Relaxed structures: RuCo

In RuCo, every Co atom was replaced by Ni or Rh. Each began in the structure of RuCo, and the atoms and the lattice relaxed within its symmetry.

RuNi (P2/m), relaxed in PBE (GPAW):
{"group": "P2/m", "cell": {"a": 4.455, "b": 2.613, "c": 6.402, "beta": 90.07}, "sites": [["Ni", "1f", 0, 0.5, 0.5], ["Ni", "2m", 0.1556, 0, 0.826], ["Ru", "1g", 0.5, 0, 0.5], ["Ru", "2n", 0.339, 0.5, 0.1601]]}

RuRh (P2/m), relaxed in PBE (GPAW):
{"group": "P2/m", "cell": {"a": 4.689, "b": 2.695, "c": 6.62, "beta": 90.11}, "sites": [["Rh", "1f", 0, 0.5, 0.5], ["Rh", "2m", 0.169, 0, 0.1665], ["Ru", "1g", 0.5, 0, 0.5], ["Ru", "2n", 0.3378, 0.5, 0.8344]]}

RuRh (P2/m), held on the lattice of RuCo, relaxed in PBE (GPAW):
{"group": "P2/m", "cell": {"a": 4.438, "b": 2.609, "c": 6.364, "beta": 90.29}, "sites": [["Rh", "1f", 0, 0.5, 0.5], ["Rh", "2m", 0.1677, 0, 0.8333], ["Ru", "1g", 0.5, 0, 0.5], ["Ru", "2n", 0.3357, 0.5, 0.1659]]}
